Relaxed structures: Hf3Ti5Si8

Biaxial strain was applied to Hf3Ti5Si8 in the (001) plane. Positive strain is tensile. Indices refer to the conventional cell of the ordered crystal (Pm). The atoms and the rest of the lattice relaxed, so that the only stress is the imposed one.

Hf3Ti5Si8 (Pm), +0.5% biaxial strain in the (001) plane, relaxed in PBE (VASP):
{"group": "Pm", "cell": {"a": 6.733, "b": 3.722, "c": 10.17, "beta": 90.3}, "sites": [["Hf", "1a", 0.1744, 0, 0.4384], ["Hf", "1a", 0.6732, 0, 0.3138], ["Hf", "1b", 0.3245, 0.5, 0.1842], ["Si", "1a", 0.0351, 0, 0.1701], ["Si", "1a", 0.0404, 0, 0.6833], ["Si", "1a", 0.547, 0, 0.5813], ["Si", "1a", 0.5491, 0, 0.0625], ["Si", "1b", 0.458, 0.5, 0.921], ["Si", "1b", 0.4604, 0.5, 0.4379], ["Si", "1b", 0.9541, 0.5, 0.3192], ["Si", "1b", 0.9573, 0.5, 0.8246], ["Ti", "1a", 0.18, 0, 0.9334], ["Ti", "1a", 0.6826, 0, 0.8156], ["Ti", "1b", 0.319, 0.5, 0.687], ["Ti", "1b", 0.8206, 0.5, 0.0609], ["Ti", "1b", 0.8243, 0.5, 0.5668]]}

Hf3Ti5Si8 (Pm), +1% biaxial strain in the (001) plane, relaxed in PBE (VASP):
{"group": "Pm", "cell": {"a": 6.766, "b": 3.741, "c": 10.144, "beta": 90.3}, "sites": [["Hf", "1a", 0.1753, 0, 0.4381], ["Hf", "1a", 0.674, 0, 0.3141], ["Hf", "1b", 0.3237, 0.5, 0.1839], ["Si", "1a", 0.035, 0, 0.1699], ["Si", "1a", 0.04, 0, 0.6832], ["Si", "1a", 0.5465, 0, 0.5815], ["Si", "1a", 0.5486, 0, 0.0626], ["Si", "1b", 0.4585, 0.5, 0.9208], ["Si", "1b", 0.4606, 0.5, 0.4377], ["Si", "1b", 0.9542, 0.5, 0.3195], ["Si", "1b", 0.9577, 0.5, 0.8248], ["Ti", "1a", 0.181, 0, 0.9331], ["Ti", "1a", 0.6837, 0, 0.8159], ["Ti", "1b", 0.3179, 0.5, 0.6868], ["Ti", "1b", 0.8196, 0.5, 0.0613], ["Ti", "1b", 0.8236, 0.5, 0.567]]}

Hf3Ti5Si8 (Pm), +1.5% biaxial strain in the (001) plane, relaxed in PBE (VASP):
{"group": "Pm", "cell": {"a": 6.8, "b": 3.759, "c": 10.118, "beta": 90.31}, "sites": [["Hf", "1a", 0.1763, 0, 0.4377], ["Hf", "1a", 0.6749, 0, 0.3144], ["Hf", "1b", 0.323, 0.5, 0.1837], ["Si", "1a", 0.0348, 0, 0.1696], ["Si", "1a", 0.0395, 0, 0.683], ["Si", "1a", 0.546, 0, 0.5816], ["Si", "1a", 0.5481, 0, 0.0629], ["Si", "1b", 0.459, 0.5, 0.9206], ["Si", "1b", 0.4608, 0.5, 0.4374], ["Si", "1b", 0.9544, 0.5, 0.3198], ["Si", "1b", 0.9581, 0.5, 0.8249], ["Ti", "1a", 0.182, 0, 0.9327], ["Ti", "1a", 0.6848, 0, 0.8162], ["Ti", "1b", 0.3168, 0.5, 0.6865], ["Ti", "1b", 0.8186, 0.5, 0.0616], ["Ti", "1b", 0.8228, 0.5, 0.5673]]}

Hf3Ti5Si8 (Pm), +1.5% biaxial strain in the (001) plane, other dimensions held, relaxed in PBE (VASP):
{"group": "Pm", "cell": {"a": 6.8, "b": 3.759, "c": 10.197, "beta": 90.3}, "sites": [["Hf", "1a", 0.1754, 0, 0.438], ["Hf", "1a", 0.6742, 0, 0.3141], ["Hf", "1b", 0.3237, 0.5, 0.184], ["Si", "1a", 0.0352, 0, 0.17], ["Si", "1a", 0.0401, 0, 0.6832], ["Si", "1a", 0.5466, 0, 0.5813], ["Si", "1a", 0.5486, 0, 0.0628], ["Si", "1b", 0.4583, 0.5, 0.921], ["Si", "1b", 0.4606, 0.5, 0.4375], ["Si", "1b", 0.9543, 0.5, 0.3196], ["Si", "1b", 0.9575, 0.5, 0.8247], ["Ti", "1a", 0.1808, 0, 0.9331], ["Ti", "1a", 0.6835, 0, 0.8159], ["Ti", "1b", 0.318, 0.5, 0.6868], ["Ti", "1b", 0.8196, 0.5, 0.0613], ["Ti", "1b", 0.8236, 0.5, 0.567]]}
